Computed properties of TaAsTe (Immm)

The starting structure is a calculated one from the Alexandria database (agm002199074).

r2SCAN: meta-GGA DFT (our DFT code), gave the structure
HSE06: hybrid DFT (our DFT code), at the r2SCAN geometry
PBEsol: plane-wave DFT (our DFT code), relaxed for itself
PET-OMAD-S: machine-learned potential, relaxed for itself

Computing times, on virtual CPUs of a shared AMD EPYC server
Method | k-points | One run
r2SCAN (our DFT code) | 10×10×10 | 2.1 min on 1 CPU
r2SCAN (VASP) | 10×10×10 | not given
PBEsol (our DFT code) | 10×10×10 | 74 s on 1 CPU
MS0 (VASP) | 10×10×10 | not given
r2SCAN+SOC (our DFT code) | 10×10×10 | 2.5 min on 2 CPUs
HSE06 (our DFT code) | 10×10×10 | 54 s on 16 CPUs
PET-OMAD-S | n/a | under 1 s on 1 CPU
One run is the wall time to compute the 6-atom cell from scratch, at fixed geometry with those k-points, plus any analysis of its bands, orbitals and charges, which differs between methods.

HSE06 tends to make a metal's bands too wide and its moments too large, so a GGA is often nearer to measurement. The density of states is a broadened average over interpolated bands, and can be 20% or more from the value at the Fermi level itself.

The crystal is orthorhombic, Immm (No. 71), with a = 3.660 Å, b = 5.389 Å, c = 12.902 Å. Its sites are As 4g (0, 0.251, 0); Te 4j (1/2, 0, 0.2106); Ta 4i (0, 0, 0.3871).

Property | r2SCAN | HSE06 | PBEsol | PET-OMAD-S
Formation energy (eV/atom) | −0.382 | n/a | −0.382 | −0.390
Volume per atom (Å³) | 21.21 | n/a | 20.47 | 20.54
Bulk modulus (GPa) | n/a | n/a | 112 | 99
Density of states at E_F (states/eV per atom) | 0.46 | 0.36 | 0.52 | n/a
Shear modulus (GPa) | n/a | n/a | 62 | 52
Debye temperature from elasticity (K) | n/a | n/a | 296 | 271
Highest phonon at Γ (cm⁻¹) | n/a | n/a | 265 | 243

It has no band gap in r2SCAN. It has none in HSE06 either.

At 0 K, PBEsol finds no imaginary vibration at the zone centre.